Relaxed structures: Mg7ZnO8

One point defect at a time was put into Mg7ZnO8: O vacancy (site 3 of 4); Mg vacancy (site 2 of 4); Mg vacancy (site 3 of 4). The perfect cell has 32 atoms. Its lattice was held, and the atoms relaxed.

A neutral O vacancy (site 3 of 4) in Mg7ZnO8 (Pmmm), 32-atom cell, relaxed in r2SCAN (VASP):
{"group": "Fmm2", "cell": {"a": 5.951, "b": 16.818, "c": 11.894}, "sites": [["Mg", "8b", 0.25, 0.25, 0.2475], ["Mg", "8b", 0.25, 0.25, 0.4996], ["Mg", "8c", 0, 0.1217, 0.6254], ["Mg", "8c", 0, 0.1243, 0.8727], ["Mg", "8c", 0, 0.1249, 0.1241], ["Mg", "8c", 0, 0.1298, 0.3738], ["Mg", "8d", 0.2449, 0, 0.005], ["O", "4a", 0, 0, 0.1193], ["O", "4a", 0, 0, 0.6174], ["O", "4a", 0, 0, 0.8771], ["O", "8c", 0, 0.249, 0.8741], ["O", "8c", 0, 0.2499, 0.623], ["O", "16e", 0.2488, 0.1245, 0.4976], ["O", "16e", 0.2496, 0.1274, 0.2486], ["Zn", "8d", 0.2158, 0, 0.2669]]}

A neutral O vacancy (site 3 of 4) in Mg7ZnO8 (Pmmm), 32-atom cell, relaxed in PBEsol (VASP):
{"group": "Fmm2", "cell": {"a": 5.969, "b": 16.867, "c": 11.927}, "sites": [["Mg", "8b", 0.25, 0.25, 0.0004], ["Mg", "8b", 0.25, 0.25, 0.2523], ["Mg", "8c", 0, 0.1217, 0.3744], ["Mg", "8c", 0, 0.1241, 0.1273], ["Mg", "8c", 0, 0.1247, 0.8757], ["Mg", "8c", 0, 0.1294, 0.6263], ["Mg", "8d", 0.2455, 0, 0.9953], ["O", "4a", 0, 0, 0.1233], ["O", "4a", 0, 0, 0.3819], ["O", "4a", 0, 0, 0.8806], ["O", "8c", 0, 0.249, 0.1259], ["O", "8c", 0, 0.2499, 0.3769], ["O", "16e", 0.2487, 0.1244, 0.5023], ["O", "16e", 0.2495, 0.1273, 0.7514], ["Zn", "8d", 0.2168, 0, 0.734]]}

A neutral Mg vacancy (site 2 of 4) in Mg7ZnO8 (Pmmm), 32-atom cell, spin-polarized, relaxed in r2SCAN (VASP):
{"group": "Fmmm", "cell": {"a": 5.951, "b": 11.894, "c": 16.818}, "sites": [["Mg", "4b", 0, 0, 0.5], ["Mg", "8c", 0, 0.25, 0.25], ["Mg", "8h", 0, 0.241, 0], ["Mg", "32p", 0.2474, 0.1244, 0.1221], ["O", "8i", 0, 0, 0.1338], ["O", "8i", 0, 0, 0.3737], ["O", "16k", 0.25, 0.1274, 0.25], ["O", "16m", 0, 0.2486, 0.1259], ["O", "16o", 0.2353, 0.1299, 0.5], ["Zn", "8i", 0, 0, 0.2522]]}

A neutral Mg vacancy (site 2 of 4) in Mg7ZnO8 (Pmmm), 32-atom cell, spin-polarized, relaxed in PBEsol (VASP):
{"group": "Fmmm", "cell": {"a": 5.969, "b": 11.927, "c": 16.867}, "sites": [["Mg", "4b", 0, 0, 0.5], ["Mg", "8c", 0, 0.25, 0.25], ["Mg", "8h", 0, 0.2411, 0], ["Mg", "32p", 0.2467, 0.124, 0.1225], ["O", "8i", 0, 0, 0.134], ["O", "8i", 0, 0, 0.3737], ["O", "16k", 0.25, 0.1277, 0.25], ["O", "16m", 0, 0.2489, 0.1258], ["O", "16o", 0.2358, 0.1299, 0.5], ["Zn", "8i", 0, 0, 0.2521]]}

A neutral Mg vacancy (site 3 of 4) in Mg7ZnO8 (Pmmm), 32-atom cell, spin-polarized, relaxed in r2SCAN (VASP):
{"group": "Fmmm", "cell": {"a": 5.951, "b": 11.894, "c": 16.818}, "sites": [["Mg", "4b", 0, 0, 0.5], ["Mg", "8c", 0, 0.25, 0.25], ["Mg", "8i", 0, 0, 0.2518], ["Mg", "32p", 0.2449, 0.1226, 0.1242], ["O", "8i", 0, 0, 0.1309], ["O", "8i", 0, 0, 0.3767], ["O", "16k", 0.25, 0.1256, 0.25], ["O", "16m", 0, 0.2491, 0.1259], ["O", "16o", 0.2337, 0.1324, 0.5], ["Zn", "8h", 0, 0.2424, 0]]}

A neutral Mg vacancy (site 3 of 4) in Mg7ZnO8 (Pmmm), 32-atom cell, spin-polarized, relaxed in PBEsol (VASP):
{"group": "Fmmm", "cell": {"a": 5.969, "b": 11.927, "c": 16.867}, "sites": [["Mg", "4b", 0, 0, 0.5], ["Mg", "8c", 0, 0.25, 0.25], ["Mg", "8i", 0, 0, 0.2519], ["Mg", "32p", 0.2449, 0.1227, 0.1236], ["O", "8i", 0, 0, 0.131], ["O", "8i", 0, 0, 0.3767], ["O", "16k", 0.25, 0.1257, 0.25], ["O", "16m", 0, 0.2491, 0.1259], ["O", "16o", 0.2338, 0.1326, 0.5], ["Zn", "8h", 0, 0.2422, 0]]}
